Computed properties of Sr5Ca2 (C2/m)

The starting structure is a calculated one from the Alexandria database (agm005531553).

How was it computed?
r2SCAN: meta-GGA DFT (our DFT code), gave the structure
HSE06: hybrid DFT (our DFT code), at the r2SCAN geometry
PBEsol: plane-wave DFT (our DFT code), relaxed for itself
PET-OMAD-S: machine-learned potential, relaxed for itself

Computing times, on virtual CPUs of a shared AMD EPYC server
Method | k-points | One run
r2SCAN (our DFT code) | 8×8×5 | 85 s on 2 CPUs
r2SCAN (VASP) | 8×8×5 | not given
PBEsol (our DFT code) | 8×8×5 | 90 s on 1 CPU
MGGAC (VASP) | 8×8×5 | not given
r2SCAN+D4 (our DFT code) | 8×8×5 | 90 s on 1 CPU
HSE06 (our DFT code) | 8×8×5 | 59 s on 16 CPUs
PET-OMAD-S | n/a | under 1 s on 1 CPU
One run is the wall time to compute the 7-atom cell from scratch, at fixed geometry with those k-points, plus any analysis of its bands, orbitals and charges, which differs between methods.

HSE06 tends to make a metal's bands too wide and its moments too large, so a GGA is often nearer to measurement. The density of states is a broadened average over interpolated bands, and can be 20% or more from the value at the Fermi level itself.

Where are the atoms?
The crystal is monoclinic, C2/m (No. 12), with a = 13.318 Å, b = 5.931 Å, c = 9.420 Å, β = 98.2°. Its sites are Ca 4i (0.4282, 0, 0.290); Sr 2a (0, 0, 0), 4i (0.1403, 0, 0.429), 4i (0.7139, 0, 0.143).

What does the calculation predict?
Property | r2SCAN | HSE06 | PBEsol | PET-OMAD-S
Formation energy (eV/atom) | 0.014 | n/a | 0.012 | 0.011
Volume per atom (Å³) | 52.60 | n/a | 48.48 | 48.35
Bulk modulus (GPa) | n/a | n/a | 14 | 13
Density of states at E_F (states/eV per atom) | 1.25 | 1.09 | 1.25 | n/a
Shear modulus (GPa) | n/a | n/a | 6 | 7
Debye temperature from elasticity (K) | n/a | n/a | 144 | 150
Highest phonon at Γ (cm⁻¹) | n/a | n/a | 123 | 121

It has no band gap in r2SCAN, and the states at the Fermi level are mainly Sr d and Sr p. It has none in HSE06 either.

What is known of its stability?
At 0 K, PBEsol finds no imaginary vibration at the zone centre.